Relaxed structures: CsErS2

In CsErS2, every Er atom was replaced by Y, La or Lu. Each began in the structure of CsErS2, and the atoms and the lattice relaxed within its symmetry.

CsErS2 (R-3m), spin-polarized, relaxed in PBEsol+U (VASP):
{"group": "R-3m", "cell": {"a": 4.01, "c": 23.748}, "sites": [["Cs", "3a", 0, 0, 0], ["Er", "3b", 0, 0, 0.5], ["S", "6c", 0, 0, 0.2273]]}

CsErS2 (R-3m), spin-polarized, relaxed in r2SCAN50 (our DFT code):
{"group": "R-3m", "cell": {"a": 4.053, "c": 24.019}, "sites": [["Cs", "3a", 0, 0, 0], ["Er", "3b", 0, 0, 0.5], ["S", "6c", 0, 0, 0.227]]}

CsYS2 (R-3m), relaxed in PBEsol (our DFT code):
{"group": "R-3m", "cell": {"a": 4.036, "c": 23.776}, "sites": [["Cs", "3a", 0, 0, 0], ["S", "6c", 0, 0, 0.2279], ["Y", "3b", 0, 0, 0.5]]}

CsYS2 (R-3m), relaxed in PBEsol+U (VASP):
{"group": "R-3m", "cell": {"a": 4.037, "c": 23.789}, "sites": [["Cs", "3a", 0, 0, 0], ["S", "6c", 0, 0, 0.2279], ["Y", "3b", 0, 0, 0.5]]}

CsYS2 (R-3m), relaxed in OFR2 (VASP):
{"group": "R-3m", "cell": {"a": 4.043, "c": 23.849}, "sites": [["Cs", "3a", 0, 0, 0], ["S", "6c", 0, 0, 0.2279], ["Y", "3b", 0, 0, 0.5]]}

CsYS2 (R-3m), relaxed in r2SCAN50 (our DFT code):
{"group": "R-3m", "cell": {"a": 4.07, "c": 24.062}, "sites": [["Cs", "3a", 0, 0, 0], ["S", "6c", 0, 0, 0.2273], ["Y", "3b", 0, 0, 0.5]]}

CsLaS2 (R-3m), relaxed in PBEsol+U (VASP):
{"group": "R-3m", "cell": {"a": 4.285, "c": 23.791}, "sites": [["Cs", "3a", 0, 0, 0], ["La", "3b", 0, 0, 0.5], ["S", "6c", 0, 0, 0.2294]]}

CsLaS2 (R-3m), relaxed in r2SCAN50 (our DFT code):
{"group": "R-3m", "cell": {"a": 4.319, "c": 24.157}, "sites": [["Cs", "3a", 0, 0, 0], ["La", "3b", 0, 0, 0.5], ["S", "6c", 0, 0, 0.2295]]}

CsLuS2 (R-3m), relaxed in PBEsol+U (VASP):
{"group": "R-3m", "cell": {"a": 3.956, "c": 23.738}, "sites": [["Cs", "3a", 0, 0, 0], ["Lu", "3b", 0, 0, 0.5], ["S", "6c", 0, 0, 0.227]]}

CsLuS2 (R-3m), relaxed in OFR2 (VASP):
{"group": "R-3m", "cell": {"a": 3.958, "c": 23.791}, "sites": [["Cs", "3a", 0, 0, 0], ["Lu", "3b", 0, 0, 0.5], ["S", "6c", 0, 0, 0.2269]]}

CsLuS2 (R-3m), relaxed in r2SCAN50 (our DFT code):
{"group": "R-3m", "cell": {"a": 4.001, "c": 24.014}, "sites": [["Cs", "3a", 0, 0, 0], ["Lu", "3b", 0, 0, 0.5], ["S", "6c", 0, 0, 0.2266]]}

CsLaS2 (R-3m), held on the lattice of CsErS2, relaxed in PBEsol (our DFT code):
{"group": "R-3m", "cell": {"a": 4.039, "c": 23.537}, "sites": [["Cs", "3a", 0, 0, 0], ["La", "3b", 0, 0, 0.5], ["S", "6c", 0, 0, 0.2331]]}

CsLaS2 (R-3m), held on the lattice of CsErS2, relaxed in PBEsol+U (VASP):
{"group": "R-3m", "cell": {"a": 4.009, "c": 23.746}, "sites": [["Cs", "3a", 0, 0, 0], ["La", "3b", 0, 0, 0.5], ["S", "6c", 0, 0, 0.2333]]}

CsLaS2 (R-3m), held on the lattice of CsErS2, relaxed in r2SCAN (VASP):
{"group": "R-3m", "cell": {"a": 4.06, "c": 24.121}, "sites": [["Cs", "3a", 0, 0, 0], ["La", "3b", 0, 0, 0.5], ["S", "6c", 0, 0, 0.2328]]}

CsLaS2 (R-3m), held on the lattice of CsErS2, relaxed in OFR2 (VASP):
{"group": "R-3m", "cell": {"a": 4.025, "c": 23.8}, "sites": [["Cs", "3a", 0, 0, 0], ["La", "3b", 0, 0, 0.5], ["S", "6c", 0, 0, 0.2332]]}

CsLaS2 (R-3m), held on the lattice of CsErS2, relaxed in HSE06 (our DFT code):
{"group": "R-3m", "cell": {"a": 4.07, "c": 24.006}, "sites": [["Cs", "3a", 0, 0, 0], ["La", "3b", 0, 0, 0.5], ["S", "6c", 0, 0, 0.2327]]}

CsLaS2 (R-3m), held on the lattice of CsErS2, relaxed in r2SCAN50 (our DFT code):
{"group": "R-3m", "cell": {"a": 4.054, "c": 24.018}, "sites": [["Cs", "3a", 0, 0, 0], ["La", "3b", 0, 0, 0.5], ["S", "6c", 0, 0, 0.233]]}
